Computed properties of NbWZr2S8 (P3m1)

NbWZr2S8 was derived from TaWV2S8 (P3m1; itself made from WS2 by substitution) by replacing V by Zr, then replacing Ta by Nb.

The geometry is from r2SCAN+D3(BJ) (our DFT code, 500 eV cutoff) under symmetry constraints. Values from the hybrid HSE06+D3(BJ) (our DFT code) and rVV10 (our DFT code) follow a separate relaxation.

Computing times, on virtual CPUs of a shared AMD EPYC server
Method | k-points | One run
r2SCAN+D3(BJ) (our DFT code) | 12×12×2 | 1.9 min on 1 CPU
r2SCAN+D3(BJ) (VASP) | 12×12×2 | not given
rVV10 (our DFT code) | 12×12×2 | 66 s on 1 CPU
r2SCAN-L (VASP) | 12×12×2 | not given
MS2 (VASP) | 12×12×2 | not given
HSE06+D3(BJ) (our DFT code) | 11×11×2 | 85 s on 8 CPUs
PBEsol+DMFT (w2dynamics) | 12×12×2 | not given
One run is the wall time to compute the 12-atom cell from scratch, at fixed geometry with those k-points, plus any analysis of its bands, orbitals and charges, which differs between methods. DMFT's k-points and times are for primitive cells, which can have fewer atoms, and one run covers its bands and all the iterations of its loop.

The formation energy's elemental references include the S8 molecule. HSE06+D3(BJ) (our DFT code): In tests on layered crystals, this functional made a layer's own lattice about 1% too small, and put the layers about 3% too close. HSE06+D3(BJ) tends to make a metal's bands too wide and its moments too large, so a GGA is often nearer to measurement. The density of states is a broadened average over interpolated bands, and can be 20% or more from the value at the Fermi level itself.

The crystal is trigonal (P3m1). Its primitive cell in extended XYZ format, in Å:
12
Lattice="3.3995 0 0 -1.6997 2.944 0 0 0 24.6075" pbc="T T T"
S 0 1.963 7.558
S 1.7 0.981 1.538
S 0 1.963 10.771
S 1.7 0.981 4.512
S 0 1.963 20.055
S 1.7 0.981 13.832
S 0 1.963 23.117
S 1.7 0.981 17.044
Zr 1.7 0.981 9.171
Zr 0 1.963 15.442
Nb 1.7 0.981 21.579
W 0 1.963 3.025

Property | Method and value
Formation energy (eV/atom) | r2SCAN+D3(BJ) gives −1.330, HSE06+D3(BJ) gives −1.314, rVV10 gives −1.206
Volume per atom (Å³) | r2SCAN+D3(BJ) gives 20.52, HSE06+D3(BJ) gives 19.24, rVV10 gives 21.07
Density of states within 0.4 eV of E_F (states/eV per atom) | r2SCAN+D3(BJ) gives 0.32, HSE06+D3(BJ) gives 0.22, rVV10 gives 0.36

It has no band gap in r2SCAN+D3(BJ), and the states at the Fermi level are mainly Nb d and Zr d. It has none in HSE06+D3(BJ) either. The tight-binding model GFN1-xTB disagrees on the density of states within 0.4 eV of E_F, giving 0.51 states/eV per atom. Dynamical mean-field theory (PBEsol+DMFT in w2dynamics; U = 3 eV and J = 0.48 eV on Nb d; a static U of 3 eV on S p) describes the paramagnet at 600 K. Such results depend on U and J, and some true Mott insulators stay metals. The paramagnet is a Fermi liquid. It has a mass enhancement of 1.2 and no large unscreened d moment.